Relaxed structures: BaCdS2

One point defect at a time was put into BaCdS2: S vacancy (6-fold site); Cd vacancy; Ba vacancy. The perfect cell has 32 atoms. Its lattice was held, and the atoms relaxed.

BaCdS2 (Pnma), relaxed in PBEsol (our DFT code):
{"group": "Pnma", "cell": {"a": 7.171, "b": 4.156, "c": 13.772}, "sites": [["Ba", "4c", 0.1287, 0.25, 0.1427], ["Cd", "4c", 0.1111, 0.75, 0.3929], ["S", "4c", 0.1125, 0.25, 0.745], ["S", "4c", 0.2339, 0.25, 0.477]]}

BaCdS2 (Pnma), relaxed in r2SCAN (our DFT code):
{"group": "Pnma", "cell": {"a": 7.371, "b": 4.198, "c": 14.123}, "sites": [["Ba", "4c", 0.1546, 0.25, 0.1394], ["Cd", "4c", 0.1692, 0.75, 0.381], ["S", "4c", 0.0801, 0.25, 0.7397], ["S", "4c", 0.2431, 0.75, 0.9704]]}

BaCdS2 (Pnma), relaxed in OFR2 (VASP):
{"group": "Pnma", "cell": {"a": 7.199, "b": 4.166, "c": 13.819}, "sites": [["Ba", "4c", 0.128, 0.25, 0.143], ["Cd", "4c", 0.1107, 0.75, 0.3931], ["S", "4c", 0.1128, 0.25, 0.7453], ["S", "4c", 0.2351, 0.25, 0.4775]]}

BaCdS2 (Pnma), relaxed in HSE06 (our DFT code):
{"group": "Pnma", "cell": {"a": 7.399, "b": 4.186, "c": 14.144}, "sites": [["Ba", "4c", 0.1566, 0.25, 0.1396], ["Cd", "4c", 0.1779, 0.75, 0.38], ["S", "4c", 0.0751, 0.25, 0.7379], ["S", "4c", 0.2359, 0.75, 0.9696]]}

A neutral Ba vacancy in BaCdS2 (Pnma), 32-atom cell, spin-polarized, relaxed in PBEsol (our DFT code):
31
Lattice="0 -8.3125 0 7.1711 -4.1563 0 0 4.1563 13.7723" pbc="T T T"
S 1.849 -5.19 0.404
S 1.849 -1.045 0.404
Cd 2.921 -7.273 1.359
Cd 2.863 -3.117 1.444
Ba 6.245 -9.35 1.983
Ba 6.245 -5.197 1.983
S 0.841 -7.273 3.447
S 4.361 -7.273 3.423
S 4.369 -3.117 3.442
S 0.801 -3.117 3.545
Ba 2.636 -5.209 5.014
Ba 2.636 -1.026 5.014
Cd 6.282 -7.273 5.405
Cd 6.474 -3.117 5.435
S 5.489 -9.371 6.532
S 5.489 -5.176 6.532
S 1.41 1.039 7.17
S 1.687 -3.117 7.255
Cd 0.452 -5.121 8.166
Cd 0.452 -1.114 8.166
Ba 4.519 -3.117 8.832
S 2.807 -5.161 10.38
S 6.525 -5.124 10.399
S 2.807 -1.073 10.38
S 6.525 -1.111 10.399
Ba 0.991 -3.117 11.884
Ba 1.152 1.039 11.871
Cd 4.537 -5.208 12.142
Cd 4.537 -1.027 12.142
S 5.19 -3.117 13.492
S 5.181 1.039 13.487

A neutral Ba vacancy in BaCdS2 (Pnma), 32-atom cell, spin-polarized, relaxed in r2SCAN (our DFT code) (doubtful):
31
Lattice="0 -8.3969 0 7.3707 -4.1984 0 0 4.1984 14.1231" pbc="T T T"
S 1.893 -5.25 0.479
S 1.893 -1.048 0.479
Cd 3.119 -7.347 1.273
Cd 3.017 -3.149 1.405
Ba 6.441 -9.444 2.072
Ba 6.441 -5.25 2.072
S 4.409 -7.347 3.461
S 4.44 -3.149 3.493
S 0.788 -7.347 3.673
S 0.749 -3.149 3.726
Ba 2.667 -5.246 5.11
Ba 2.667 -1.052 5.11
Cd 6.292 -7.347 5.44
Cd 6.478 -3.149 5.525
S 5.593 -9.452 6.7
S 5.593 -5.243 6.7
S 1.323 1.05 7.355
S 1.756 -3.149 7.505
Cd 0.354 -5.1 8.312
Cd 0.354 -1.197 8.312
Ba 4.637 -3.149 9.086
S 6.778 -5.168 10.632
S 6.778 -1.129 10.632
S 2.997 -5.205 10.755
S 2.997 -1.093 10.755
Ba 1.055 -3.149 12.182
Ba 1.24 1.05 12.163
Cd 4.831 -5.271 12.417
Cd 4.831 -1.026 12.417
S 5.397 -3.149 13.835
S 5.377 1.05 13.844

A neutral Ba vacancy in BaCdS2 (Pnma), 32-atom cell, spin-polarized, relaxed in HSE06 (our DFT code) (doubtful: the reference from which the result counts may be unsound):
31
Lattice="0 -8.3723 0 7.3994 -4.1861 0 0 4.1861 14.1439" pbc="T T T"
S 1.896 -5.247 0.539
S 1.896 -1.032 0.539
Cd 3.22 -7.326 1.195
Cd 3.105 -3.14 1.301
Ba 6.507 -9.409 2.116
Ba 6.507 -5.243 2.116
S 4.407 -7.326 3.434
S 4.459 -3.14 3.428
S 0.695 -3.14 3.81
S 0.736 -7.326 3.974
Ba 2.695 -5.194 5.06
Ba 2.695 -1.085 5.06
Cd 6.213 -7.326 5.436
Cd 6.203 -3.14 5.523
S 5.511 -9.407 6.765
S 5.511 -5.245 6.765
S 1.357 1.047 7.226
S 1.746 -3.14 7.52
Cd 0.277 -5.062 8.25
Cd 0.277 -1.217 8.25
Ba 4.573 -3.14 9.134
S 6.909 -5.131 10.631
S 6.909 -1.148 10.631
S 3.031 -5.182 10.828
S 3.031 -1.097 10.828
Ba 1.137 -3.14 12.202
Ba 1.306 1.047 12.2
Cd 4.95 -5.268 12.386
Cd 4.95 -1.011 12.386
S 5.474 -3.14 13.848
S 5.44 -7.326 13.857
